Relaxed structures: BaAl4

In strained BaAl4, one Al atom in 20 (5-fold site) was replaced by Si, Cd or In. All runs used one cell of 25 atoms, in which the atoms and the lattice normal to the strained plane relaxed.

BaAl4 (I4/mmm), under -1.5% of biaxial strain in the (001) plane, relaxed in PBEsol (VASP):
{"group": "I4/mmm", "cell": {"a": 4.442, "c": 11.367}, "sites": [["Al", "4d", 0, 0.5, 0.25], ["Al", "4e", 0, 0, 0.3826], ["Ba", "2a", 0, 0, 0]]}

Si substituting for Al (5-fold site) in BaAl4 (I4/mmm), under -1.5% of biaxial strain in the (001) plane, 1 in 20, relaxed in PBEsol (VASP):
{"group": "I4", "cell": {"a": 9.933, "c": 11.256}, "sites": [["Al", "2a", 0, 0, 0.9883], ["Al", "4b", 0, 0.5, 0.3496], ["Al", "8c", 0.0977, 0.1963, 0.3468], ["Al", "8c", 0.0978, 0.1982, 0.8519], ["Al", "8c", 0.1002, 0.7017, 0.4805], ["Al", "8c", 0.1013, 0.7014, 0.718], ["Ba", "2a", 0, 0, 0.6004], ["Ba", "8c", 0.0982, 0.7005, 0.1011], ["Si", "2a", 0, 0, 0.2185]]}

Cd substituting for Al (5-fold site) in BaAl4 (I4/mmm), under -1.5% of biaxial strain in the (001) plane, 1 in 20, relaxed in PBEsol (VASP):
{"group": "I4", "cell": {"a": 9.933, "c": 11.471}, "sites": [["Al", "2a", 0, 0, 0.9811], ["Al", "4b", 0, 0.5, 0.3501], ["Al", "8c", 0.1001, 0.6992, 0.7169], ["Al", "8c", 0.1002, 0.1998, 0.8489], ["Al", "8c", 0.1003, 0.6993, 0.4831], ["Al", "8c", 0.1016, 0.2034, 0.3521], ["Ba", "2a", 0, 0, 0.5987], ["Ba", "8c", 0.1012, 0.6994, 0.0997], ["Cd", "2a", 0, 0, 0.2166]]}

In substituting for Al (5-fold site) in BaAl4 (I4/mmm), under -1.5% of biaxial strain in the (001) plane, 1 in 20, relaxed in PBEsol (VASP):
{"group": "I4", "cell": {"a": 9.933, "c": 11.439}, "sites": [["Al", "2a", 0, 0, 0.9783], ["Al", "4b", 0, 0.5, 0.3495], ["Al", "8c", 0.098, 0.7001, 0.7162], ["Al", "8c", 0.1003, 0.6986, 0.4828], ["Al", "8c", 0.101, 0.2002, 0.8489], ["Al", "8c", 0.1042, 0.2083, 0.3536], ["Ba", "2a", 0, 0, 0.5972], ["Ba", "8c", 0.1007, 0.6993, 0.1], ["In", "2a", 0, 0, 0.2195]]}
